Relaxed structures: CoZrF6

Biaxial strain was applied to CoZrF6 in the (110) plane. Positive strain is tensile. The atoms and the rest of the lattice relaxed, so that the only stress is the imposed one.

CoZrF6 (Fm-3m), +2% biaxial strain in the (110) plane, spin-polarized, relaxed in r2SCAN (doubtful: the cells may differ in a second way, such as a distortion that only some of them made, so their differences needn't come from the stated change):
{"group": "Immm", "cell": {"a": 5.574, "b": 5.802, "c": 8.205}, "sites": [["Co", "2a", 0, 0, 0], ["F", "4i", 0, 0, 0.2554], ["F", "8n", 0.2475, 0.2495, 0], ["Zr", "2c", 0, 0, 0.5]]}

CoZrF6 (Fm-3m), +2% biaxial strain in the (110) plane, spin-polarized, relaxed in PBEsol (doubtful: the cells may differ in a second way, such as a distortion that only some of them made, so their differences needn't come from the stated change):
{"group": "Immm", "cell": {"a": 5.558, "b": 5.788, "c": 8.185}, "sites": [["Co", "2a", 0, 0, 0], ["F", "4i", 0, 0, 0.2533], ["F", "8n", 0.2478, 0.2504, 0], ["Zr", "2c", 0, 0, 0.5]]}
